Relaxed structures: C

In pure C, a fraction x of the C atoms was replaced by Si. Every composition used one cell of 8 atoms, and the atoms and the lattice relaxed.

Si3C5 (P-43m), relaxed in PBE (GPAW):
{"group": "P-43m", "cell": {"a": 4.206}, "sites": [["C", "1a", 0, 0, 0], ["C", "4e", 0.2287, 0.2287, 0.2287], ["Si", "3c", 0, 0.5, 0.5]]}
